Relaxed structures: Hf3Cu4Si4

In Hf3Cu4Si4, one Si atom in 12 (3-fold site) was replaced by Ga, As or In. All runs used one cell of 33 atoms, in which the atoms and the lattice relaxed.

Hf3Cu4Si4 (C2/m), relaxed in HSE06:
{"group": "C2/m", "cell": {"a": 7.467, "b": 12.993, "c": 3.914, "beta": 121.59}, "sites": [["Cu", "8j", 0.193, 0.1701, 0.6931], ["Hf", "2a", 0, 0, 0], ["Hf", "4h", 0, 0.3758, 0.5], ["Si", "4g", 0, 0.2154, 0], ["Si", "4i", 0.1913, 0.5, 0.1919]]}

Ga substituting for Si (3-fold site) in Hf3Cu4Si4 (C2/m), 1 in 12, relaxed in r2SCAN:
33
Lattice="-3.9076 6.3376 0 1.9538 -3.1688 6.4818 7.809 6.3338 0" pbc="T T T"
Si 1.952 1.934 0
Ga -1.959 4.432 0
Si 1.959 4.373 0
Hf 3.907 6.341 0
Hf 0.037 6.353 0
Hf 7.767 6.357 0
Si 1.96 8.293 0
Si 5.846 8.3 0
Si 1.945 10.714 0
Hf 0.014 3.166 1.615
Hf 3.905 3.16 1.608
Hf 3.887 9.503 1.624
Cu 1.949 1.217 2.213
Cu 1.956 5.111 2.205
Cu 5.847 5.11 2.204
Cu 1.951 7.56 2.21
Cu 5.86 7.556 2.207
Cu -1.951 5.107 2.285
Si 0.004 6.334 2.791
Si 3.9 6.34 2.791
Si 7.806 6.317 2.792
Si 1.958 3.165 3.691
Si 5.854 3.171 3.69
Si 5.852 9.485 3.69
Cu 0.003 1.938 4.197
Cu 3.91 1.943 4.277
Cu -0.005 4.386 4.269
Cu 3.905 4.391 4.272
Cu 7.814 4.388 4.275
Cu 3.893 8.279 4.278
Hf 1.968 -0.002 4.867
Hf 1.951 6.329 4.873
Hf 5.84 6.334 4.858

Ga substituting for Si (3-fold site) in Hf3Cu4Si4 (C2/m), 1 in 12, relaxed in PBEsol:
33
Lattice="-3.8926 6.3068 0 1.9463 -3.1534 6.4539 7.7803 6.3038 0" pbc="T T T"
Si 1.944 1.921 0
Ga -1.951 4.417 0
Si 1.952 4.356 0
Hf 0.037 6.324 0
Hf 3.893 6.31 0
Hf 7.737 6.328 0
Si 1.954 8.251 0
Si 5.824 8.26 0
Si 1.939 10.667 0
Hf 3.891 3.144 1.598
Hf 0.013 3.151 1.603
Hf 3.874 9.459 1.612
Cu 1.94 1.21 2.203
Cu 1.949 5.088 2.195
Cu 5.823 5.086 2.195
Cu 1.945 7.524 2.2
Cu 5.84 7.519 2.195
Cu -1.941 5.08 2.275
Si 0.004 6.305 2.781
Si 3.886 6.31 2.782
Si 7.778 6.283 2.781
Si 1.951 3.152 3.673
Si 5.833 3.156 3.672
Si 5.831 9.436 3.673
Cu 0.005 1.927 4.179
Cu 3.896 1.934 4.259
Cu -0.006 4.364 4.251
Cu 3.891 4.37 4.254
Cu 7.786 4.365 4.258
Cu 3.877 8.239 4.259
Hf 5.82 6.306 4.842
Hf 1.959 -0.002 4.851
Hf 1.944 6.297 4.856

Ga substituting for Si (3-fold site) in Hf3Cu4Si4 (C2/m), 1 in 12, relaxed in HSE06:
33
Lattice="-3.9247 6.3691 0 1.9624 -3.1846 6.5109 7.8432 6.3653 0" pbc="T T T"
Si 1.96 1.949 0
Si 1.969 4.391 0
Ga -1.968 4.451 0
Hf 0.038 6.385 0
Hf 3.924 6.374 0
Hf 7.8 6.389 0
Si 1.967 8.339 0
Si 5.873 8.344 0
Si 1.954 10.763 0
Hf 0.015 3.183 1.625
Hf 3.922 3.177 1.619
Hf 3.903 9.549 1.634
Cu 1.96 1.221 2.216
Cu 1.967 5.137 2.212
Cu 5.872 5.137 2.21
Cu 1.957 7.596 2.217
Cu 5.886 7.594 2.215
Cu -1.962 5.133 2.288
Si 7.84 6.35 2.804
Si 0.004 6.361 2.803
Si 3.918 6.373 2.804
Si 1.966 3.177 3.708
Si 5.88 3.188 3.707
Si 5.878 9.534 3.707
Cu 0.001 1.949 4.223
Cu 3.929 1.952 4.298
Cu -0.003 4.405 4.295
Cu 3.92 4.412 4.294
Cu 7.848 4.409 4.296
Cu 3.91 8.322 4.301
Hf 1.977 -0.002 4.886
Hf 1.96 6.361 4.892
Hf 5.865 6.364 4.877

As substituting for Si (3-fold site) in Hf3Cu4Si4 (C2/m), 1 in 12, relaxed in r2SCAN:
33
Lattice="-3.8871 6.3757 0 1.9436 -3.1878 6.4751 7.7734 6.3752 0" pbc="T T T"
Hf -0.014 0.029 0
Si 1.944 1.97 0
Si 1.936 4.414 0
As -1.94 4.504 0
Hf 0.028 6.424 0
Hf 3.872 6.354 0
Si 5.812 8.269 0
Si 1.96 8.352 0
Si 1.943 10.782 0
Hf -0.003 3.188 1.58
Hf 3.884 3.183 1.605
Hf 3.892 9.565 1.599
Cu 1.927 1.223 2.203
Cu 5.82 5.137 2.205
Cu 1.931 5.153 2.198
Cu 1.961 7.608 2.198
Cu 5.831 7.602 2.207
Cu -1.923 5.128 2.333
Si 7.767 6.341 2.781
Si 0.005 6.403 2.802
Si 3.888 6.364 2.798
Si 1.949 3.215 3.674
Si 5.831 3.176 3.677
Si 5.824 9.529 3.694
Cu 0.021 1.941 4.142
Cu 3.875 1.965 4.277
Cu -0.016 4.41 4.272
Cu 3.904 4.42 4.277
Cu 7.775 4.414 4.268
Cu 3.876 8.324 4.271
Hf 1.94 0 4.895
Hf 1.941 6.371 4.87
Hf 5.836 6.377 4.876

As substituting for Si (3-fold site) in Hf3Cu4Si4 (C2/m), 1 in 12, relaxed in PBEsol:
33
Lattice="-3.8742 6.3387 0 1.9371 -3.1693 6.4481 7.7469 6.3377 0" pbc="T T T"
Hf -0.01 0.026 0
Si 1.939 1.957 0
Si 1.93 4.392 0
As -1.934 4.467 0
Hf 3.859 6.319 0
Hf 0.023 6.382 0
Si 5.794 8.225 0
Si 1.952 8.3 0
Si 1.935 10.725 0
Hf -0.004 3.169 1.572
Hf 3.871 3.165 1.595
Hf 3.879 9.511 1.591
Cu 1.922 1.213 2.191
Cu 1.926 5.123 2.189
Cu 5.798 5.109 2.194
Cu 1.952 7.563 2.189
Cu 5.812 7.556 2.196
Cu -1.916 5.099 2.311
Si 3.874 6.329 2.789
Si 7.741 6.304 2.771
Si 0.005 6.363 2.793
Si 1.942 3.193 3.655
Si 5.811 3.16 3.659
Si 5.804 9.473 3.677
Cu 0.021 1.93 4.137
Cu 3.864 1.954 4.259
Cu -0.016 4.383 4.257
Cu 3.889 4.394 4.259
Cu 7.749 4.387 4.253
Cu 3.861 8.278 4.254
Hf 1.933 0 4.876
Hf 1.934 6.334 4.853
Hf 5.816 6.342 4.857

As substituting for Si (3-fold site) in Hf3Cu4Si4 (C2/m), 1 in 12, relaxed in HSE06:
33
Lattice="-3.8993 6.4119 0 1.9496 -3.2059 6.5017 7.7981 6.4116 0" pbc="T T T"
Hf -0.006 0.026 0
Si 1.951 1.989 0
Si 1.938 4.439 0
As -1.948 4.521 0
Hf 3.884 6.385 0
Hf 0.021 6.461 0
Si 5.834 8.31 0
Si 1.964 8.399 0
Si 1.953 10.838 0
Hf -0.008 3.206 1.586
Hf 3.897 3.205 1.616
Hf 3.909 9.614 1.604
Cu 1.935 1.233 2.208
Cu 1.936 5.182 2.206
Cu 5.845 5.165 2.21
Cu 1.966 7.649 2.205
Cu 5.848 7.645 2.218
Cu -1.933 5.164 2.323
Si 0.003 6.438 2.813
Si 3.902 6.397 2.81
Si 7.792 6.387 2.794
Si 1.953 3.232 3.689
Si 5.852 3.191 3.692
Si 5.843 9.593 3.708
Cu 0.017 1.958 4.179
Cu 3.886 1.976 4.296
Cu -0.015 4.439 4.293
Cu 3.916 4.443 4.297
Cu 7.798 4.439 4.284
Cu 3.895 8.371 4.292
Hf 1.942 0 4.916
Hf 1.947 6.411 4.886
Hf 5.859 6.409 4.898

In substituting for Si (3-fold site) in Hf3Cu4Si4 (C2/m), 1 in 12, relaxed in r2SCAN:
33
Lattice="-3.929 6.372 0 1.9645 -3.186 6.5125 7.8486 6.3662 0" pbc="T T T"
Si 1.962 1.911 0
Si 1.992 4.37 0
In -1.97 4.612 0
Hf 3.919 6.367 0
Hf 0.17 6.464 0
Hf 7.674 6.463 0
Si 2.013 8.361 0
Si 5.825 8.359 0
Si 1.927 10.767 0
Hf 3.923 3.143 1.613
Hf 0.045 3.174 1.615
Hf 3.878 9.573 1.657
Cu 1.948 1.191 2.225
Cu 1.975 5.139 2.202
Cu 5.839 5.137 2.206
Cu 1.974 7.603 2.224
Cu 5.89 7.594 2.205
Cu -1.934 5.095 2.464
Si 7.837 6.286 2.781
Si 0.02 6.376 2.806
Si 3.912 6.379 2.808
Si 1.984 3.19 3.706
Si 5.877 3.193 3.704
Si 5.872 9.472 3.732
Cu 0.031 1.909 4.048
Cu 3.939 1.953 4.311
Cu -0.017 4.377 4.288
Cu 3.939 4.417 4.289
Cu 7.854 4.408 4.308
Cu 3.875 8.323 4.307
Hf 2.009 -0.012 4.897
Hf 1.959 6.329 4.899
Hf 5.843 6.387 4.855

In substituting for Si (3-fold site) in Hf3Cu4Si4 (C2/m), 1 in 12, relaxed in PBEsol:
33
Lattice="-3.9144 6.3386 0 1.9572 -3.1693 6.4832 7.8194 6.3328 0" pbc="T T T"
Si 1.955 1.895 0
Si 1.985 4.35 0
In -1.963 4.6 0
Hf 3.905 6.334 0
Hf 0.172 6.429 0
Hf 7.642 6.434 0
Si 2.009 8.317 0
Si 5.799 8.325 0
Si 1.92 10.716 0
Hf 3.908 3.126 1.603
Hf 0.042 3.159 1.602
Hf 3.867 9.528 1.647
Cu 1.938 1.179 2.212
Cu 1.969 5.113 2.191
Cu 5.811 5.111 2.195
Cu 1.967 7.564 2.213
Cu 5.871 7.552 2.189
Cu -1.922 5.06 2.457
Si 7.808 6.241 2.765
Si 0.02 6.343 2.796
Si 3.898 6.35 2.798
Si 1.977 3.174 3.687
Si 5.855 3.181 3.685
Si 5.85 9.411 3.719
Cu 0.036 1.891 4.026
Cu 3.926 1.944 4.292
Cu -0.019 4.349 4.271
Cu 3.924 4.395 4.271
Cu 7.828 4.382 4.294
Cu 3.854 8.28 4.288
Hf 5.824 6.359 4.837
Hf 1.999 -0.011 4.881
Hf 1.951 6.295 4.88

In substituting for Si (3-fold site) in Hf3Cu4Si4 (C2/m), 1 in 12, relaxed in HSE06:
33
Lattice="-3.9453 6.4031 0 1.9727 -3.2015 6.5407 7.882 6.3977 0" pbc="T T T"
Si 1.971 1.93 0
Si 2 4.391 0
In -1.977 4.621 0
Hf 3.936 6.403 0
Hf 0.161 6.495 0
Hf 7.716 6.492 0
Si 2.017 8.404 0
Si 5.855 8.4 0
Si 1.936 10.817 0
Hf 0.047 3.19 1.627
Hf 3.94 3.162 1.622
Hf 3.894 9.618 1.665
Cu 1.96 1.192 2.224
Cu 1.986 5.163 2.211
Cu 5.865 5.165 2.212
Cu 1.979 7.639 2.232
Cu 5.914 7.633 2.214
Cu -1.946 5.123 2.459
Si 7.869 6.323 2.793
Si 0.02 6.4 2.818
Si 3.93 6.413 2.821
Si 1.993 3.198 3.723
Si 5.903 3.211 3.72
Si 5.896 9.525 3.747
Cu 0.027 1.921 4.081
Cu 3.959 1.962 4.329
Cu -0.013 4.394 4.317
Cu 3.952 4.437 4.309
Cu 7.887 4.432 4.327
Cu 3.893 8.367 4.329
Hf 2.02 -0.011 4.914
Hf 1.967 6.364 4.918
Hf 5.866 6.416 4.875
